Crystal record: MgHg3Se4 (Pm)

MgHg3Se4 was built from MgZn3O4 (Pm; itself made from ZnO by substitution) by replacing Zn by Hg, then replacing O by Se.

How was it computed?
Structure relaxed by PBEsol in the program VASP. Relaxed separately: the machine-learned potential MACE-MPA-0.

Computing times, on virtual CPUs of a shared server
Method | k-points | One run
PBEsol (VASP) | 4×6×4 | 3.4 min on 1 CPU
MACE-MPA-0 | n/a | under 1 s on 1 CPU
One run is the wall time to compute the 8-atom cell from scratch, at fixed geometry with those k-points, plus any analysis of its bands, orbitals and charges, which differs between methods.

Where are the atoms?
The crystal is monoclinic (Pm). Its primitive cell in POSCAR format:
MgHg3Se4
1.0
7.0364 0 -0.0014
0 4.3263 0
-0.0009 0 7.437
Se Mg Hg
4 1 3
Direct
0.8804 0.5 0.3396
0.3798 0 0.1663
0.884 0 0.8243
0.3678 0.5 0.6692
0.9997 0.5 0.6688
0.5024 0.5 0.3361
0.0011 0 0.1654
0.5061 0 0.8303

Mg has 4 Se at 2.58 to 2.59 Å; Hg has 4 Se at 2.65 to 2.67 Å.

What is known of its stability?
At 0 K, MACE-MPA-0 finds no imaginary vibration in a supercell of 16 atoms.

What does the calculation predict?
Method | Formation energy (eV/atom) | Volume per atom (Å³) | Bulk modulus (GPa)
PBEsol | −0.439 | 28.30 | n/a
MACE-MPA-0 | −0.463 | 30.04 | 40

It has no band gap in PBEsol. Local-orbital PBEsol in the program CP2K has no result, as its relaxation didn't settle in 14 steps.